Relaxed structures: Si2GeSn

One point defect at a time was put into Si2GeSn: Si-on-Ge antisite; H interstitial. The perfect cell has 36 atoms. Its lattice was held, and the atoms relaxed.

Si2GeSn (P3m1), relaxed in PBE (GPAW):
{"group": "P3m1", "cell": {"a": 4.114, "c": 6.795}, "sites": [["Ge", "1a", 0, 0, 0.9548], ["Si", "1b", "1/3", "2/3", 0.0676], ["Si", "1b", "1/3", "2/3", 0.4176], ["Sn", "1a", 0, 0, 0.5601]]}

A neutral Si-on-Ge antisite in Si2GeSn (P3m1), 36-atom cell, relaxed in PBE (GPAW):
{"group": "R3m", "cell": {"a": 12.342, "c": 20.385}, "sites": [["Ge", "3a", 0, 0, 0.3484], ["Ge", "3a", 0, 0, 0.6816], ["Ge", "18c", 0.0007, 0.3338, 0.6818], ["Si", "3a", 0, 0, 0.0146], ["Si", "9b", 0.1091, 0.2182, 0.9782], ["Si", "9b", 0.1107, 0.2215, 0.1937], ["Si", "9b", 0.1108, 0.2215, 0.8613], ["Si", "9b", 0.111, 0.2219, 0.3105], ["Si", "9b", 0.1111, 0.2221, 0.5275], ["Si", "9b", 0.1111, 0.2222, 0.6442], ["Sn", "3a", 0, 0, 0.1444], ["Sn", "3a", 0, 0, 0.4799], ["Sn", "3a", 0, 0, 0.813], ["Sn", "18c", 0.0001, 0.3331, 0.8135]]}

A neutral H interstitial in Si2GeSn (P3m1), 36-atom cell, relaxed in PBE (GPAW):
37
Lattice="0 7.1256 6.795 -6.1709 3.5628 -6.795 -6.1709 -3.5628 6.795" pbc="T T T"
Ge -6.224 3.526 -6.462
Sn -6.163 3.597 -3.788
Si -10.285 0.817 -0.56
Si -6.167 1.214 -0.452
Si -2.061 1.214 -0.452
Si -4.114 4.786 -0.471
Si -8.164 4.856 -0.48
Si -6.175 8.329 -0.441
H -10.285 2.343 0.003
Ge -8.174 -0.036 0.333
Ge -4.114 0.029 0.336
Ge -6.166 3.595 0.313
Ge -2.062 3.595 0.313
Ge -8.216 7.182 0.306
Ge -4.114 7.153 0.317
Sn -8.236 0.034 3.007
Sn -4.114 -0.005 3.034
Sn -6.162 3.593 2.993
Sn -2.066 3.593 2.993
Sn -8.194 7.143 2.973
Sn -4.114 7.154 2.999
Sn -10.285 3.669 3.069
Si -10.285 1.253 3.94
Si -6.168 1.219 3.951
Si -2.06 1.219 3.951
Si -8.194 4.797 3.992
Si -4.114 4.783 3.969
Si -6.163 8.349 3.97
Si -6.235 1.293 6.315
Si -4.114 4.785 6.343
Si -8.224 4.766 6.354
Ge -6.182 3.619 7.101
Ge -4.114 0.496 7.232
Sn -6.205 3.58 9.768
Si -4.114 4.703 10.706
Si -6.205 1.234 10.787
Si -8.236 4.786 10.765
